Pt2SSeTe2 (Pm)

The starting structure is that of PtSeTe (P3m1), with half of the Se replaced by S in one ordered arrangement.

The geometry is from PBE+D3(BJ) (VASP, 450 eV cutoff) under symmetry constraints.

Computing times, on virtual CPUs of a shared server
Method | k-points | One run
PBE+D3(BJ) (VASP) | 8×10×6 | 2.9 min on 1 CPU
One run is the wall time to compute the 6-atom cell from scratch, at fixed geometry with those k-points, plus any analysis of its bands, orbitals and charges, which differs between methods.

The density of states is a broadened average over interpolated bands, and can be 20% or more from the value at the Fermi level itself. The formation energy's elemental references include the S8 molecule. The k-mesh alone can make changes of about 3% in the density of states, so its trend here is hardly resolved.

{"space_group": "Pm (No. 6)", "abc_angstrom": [4.843, 3.879, 6.716], "angles": [90, 90.18, 90], "sites": [["S", "1a", 0.2505, 0, 0.3361], ["Se", "1b", 0.2736, 0.5, 0.8318], ["Te", "1a", 0.7336, 0, 0.0001], ["Te", "1b", 0.714, 0.5, 0.4989], ["Pt", "1a", 0.0106, 0, 0.6613], ["Pt", "1b", 0.0177, 0.5, 0.1718]]}

Formation energy (eV/atom): PBE+D3(BJ) gives −0.385
Bulk modulus (GPa): PBE+D3(BJ) gives 76
Density of states within 0.4 eV of E_F (states/eV per atom): PBE+D3(BJ) gives 0.30
Shear modulus (GPa): PBE+D3(BJ) gives 43

At 0 K, PBE+D3(BJ) finds no imaginary vibration at the zone centre.